Computed properties of CrSbI (R3m)

CrSbI was derived from CrAsI (R3m; itself made from MoSe2 by substitution) by replacing As by Sb.

Method
Structure relaxed by rev-vdW-DF2 in the program VASP. Also run on that structure: r2SCAN+rVV10 (VASP) and LDA (GPAW).

Computing times, on virtual CPUs of a shared server
Method | k-points | One run
rev-vdW-DF2 (VASP) | 12×12×12 | not given
LDA (GPAW) | 12×12×12 | 8.5 min on 4 CPUs
r2SCAN+rVV10 (VASP) | 12×12×12 | not given
One run is the wall time to compute the 3-atom cell from scratch, at fixed geometry with those k-points, plus any analysis of its bands, orbitals and charges, which differs between methods.

The formation energy's elemental references include the I2 molecule. The Fermi velocity is from interpolated bands, which at times puts it 10 to 20% too low. The density of states is a broadened average over interpolated bands, and can be 20% or more from the value at the Fermi level itself. Bulk CrSbI was computed with parallel spins. At its relaxed geometry under rev-vdW-DF2, the lower of two antiparallel starts ends about 85 meV per magnetic atom lower, so the moment, gap and stability given are not the ground state's.

Structure
The crystal is trigonal (R3m). Its primitive cell in POSCAR format:
CrSbI
1.0
1.8158 3.1451 0
-1.8158 3.1451 0
0 -2.0967 7.1706
Cr Sb I
1 1 1
Direct
0.3326 0.3326 0.9977
0.7532 0.7532 0.2595
0.5806 0.5806 0.7418

Properties
Property | Method and value
Formation energy (eV/atom) | rev-vdW-DF2 gives 0.116
Spin moment per atom (μB) | rev-vdW-DF2 gives 1.08, r2SCAN+rVV10 gives 1.17, LDA gives 1.06
Volume per atom (Å³) | rev-vdW-DF2 gives 27.30
Density of states at E_F (states/eV per atom) | rev-vdW-DF2 gives 0.72, r2SCAN+rVV10 gives 0.45, LDA gives 0.80
Mean Fermi velocity (10⁵ m/s) | rev-vdW-DF2 gives 3.2, r2SCAN+rVV10 gives 4.5, LDA gives 2.9

It has no band gap in rev-vdW-DF2, and the states at the Fermi level are mainly Cr d.

Stability
In rev-vdW-DF2 it is unstable against its elements.